Relaxed structures: NbReSi

In NbReSi, one Si atom in 9 (6-fold site) was replaced by Al, As or Sb. All runs used one cell of 27 atoms, in which the atoms and the lattice relaxed.

As substituting for Si (6-fold site) in NbReSi (P31m), 1 in 9, relaxed in r2SCAN:
{"group": "R3m", "cell": {"a": 11.688, "c": 10.302}, "sites": [["As", "3a", 0, 0, 0.8316], ["Nb", "9b", 0.1935, 0.387, 0.8362], ["Nb", "9b", 0.1982, 0.3963, 0.1649], ["Nb", "9b", 0.2016, 0.4032, 0.5012], ["Re", "9b", 0.0839, 0.1677, 0.0206], ["Re", "9b", 0.0844, 0.1688, 0.6453], ["Re", "9b", 0.0876, 0.1751, 0.332], ["Si", "3a", 0, 0, 0.1789], ["Si", "3a", 0, 0, 0.4863], ["Si", "18c", 0.0005, 0.3375, 0.3338]]}

Sb substituting for Si (6-fold site) in NbReSi (P31m), 1 in 9, relaxed in r2SCAN:
{"group": "R3m", "cell": {"a": 11.731, "c": 10.437}, "sites": [["Nb", "9b", 0.1926, 0.3852, 0.8376], ["Nb", "9b", 0.1984, 0.3967, 0.5008], ["Nb", "9b", 0.1987, 0.3973, 0.1652], ["Re", "9b", 0.0856, 0.1711, 0.0273], ["Re", "9b", 0.0859, 0.1718, 0.6381], ["Re", "9b", 0.0877, 0.1753, 0.3305], ["Sb", "3a", 0, 0, 0.8323], ["Si", "3a", 0, 0, 0.1796], ["Si", "3a", 0, 0, 0.4835], ["Si", "18c", 0.0004, 0.3374, 0.3344]]}

Sb substituting for Si (6-fold site) in NbReSi (P31m), 1 in 9, relaxed in PBE:
{"group": "R3m", "cell": {"a": 11.788, "c": 10.475}, "sites": [["Nb", "9b", 0.1922, 0.3844, 0.8375], ["Nb", "9b", 0.1984, 0.3968, 0.5006], ["Nb", "9b", 0.1987, 0.3974, 0.1651], ["Re", "9b", 0.0857, 0.1714, 0.0276], ["Re", "9b", 0.0859, 0.1719, 0.6383], ["Re", "9b", 0.088, 0.1759, 0.3304], ["Sb", "3a", 0, 0, 0.8326], ["Si", "3a", 0, 0, 0.1798], ["Si", "3a", 0, 0, 0.4833], ["Si", "18c", 0.0003, 0.3374, 0.3343]]}
